Crystal record: Pr2Zr2O5S2 (I4/mmm)

This crystal was derived from Pr2Ti2O5S2 (I4/mmm) by replacing Ti by Zr.

The geometry is from PBEsol (our DFT code, 420 eV cutoff) under symmetry constraints. Values from the machine-learned potential MACE-MPA-0 and r2SCAN (VASP) follow a separate relaxation.

Computing times, on virtual CPUs of a shared AMD EPYC server
Method | k-points | One run
PBEsol (our DFT code) | 9×9×9 | 73 s on 4 CPUs
MS0 (VASP) | 9×9×9 | not given
r2SCAN (VASP) | 9×9×9 | not given
HSE06 (our DFT code) | 9×9×9 | 7.4 min on 16 CPUs
HISS (our DFT code) | 5×5×5 | 2.6 min on 6 CPUs
MACE-MPA-0 | n/a | under 1 s on 1 CPU
One run is the wall time to compute the 11-atom cell from scratch, at fixed geometry with those k-points, plus any analysis of its bands, orbitals and charges, which differs between methods.

The formation energy's elemental references include the S8 molecule. PBEsol: Without U the 4f levels lie too near the Fermi level. r2SCAN: Without U the 4f levels lie too near the Fermi level. Bulk Pr2Zr2O5S2 was computed with parallel spins. At its relaxed geometry under PBEsol, the lower of two antiparallel starts ends about 20 meV per magnetic atom higher, and no other order was tried.

data_Pr2Zr2O5S2
_symmetry_space_group_name_H-M 'I4/mmm'
_symmetry_Int_Tables_number 139
_cell_length_a 3.963
_cell_length_b 3.963
_cell_length_c 23.821
_cell_angle_alpha 90
_cell_angle_beta 90
_cell_angle_gamma 90
loop_
_atom_site_label
_atom_site_fract_x
_atom_site_fract_y
_atom_site_fract_z
O1 0 0 0
O2 0 0.5 0.1063
S1 0 0 0.2064
Zr1 0 0 0.082
Pr1 0 0 0.3272

Property | Method and value
Band gap (eV) | PBEsol gives 0.00, r2SCAN gives 0.89
Formation energy (eV/atom) | PBEsol gives −3.096, MACE-MPA-0 gives −3.122, r2SCAN gives −3.470
Spin moment per atom (μB) | PBEsol gives 0.36, r2SCAN gives 0.36
Volume per atom (Å³) | PBEsol gives 17.00, MACE-MPA-0 gives 18.15, r2SCAN gives 17.54

It has no band gap in PBEsol, and the states at the Fermi level are mainly Pr f.

At 0 K, PBEsol finds no imaginary vibration at the zone centre.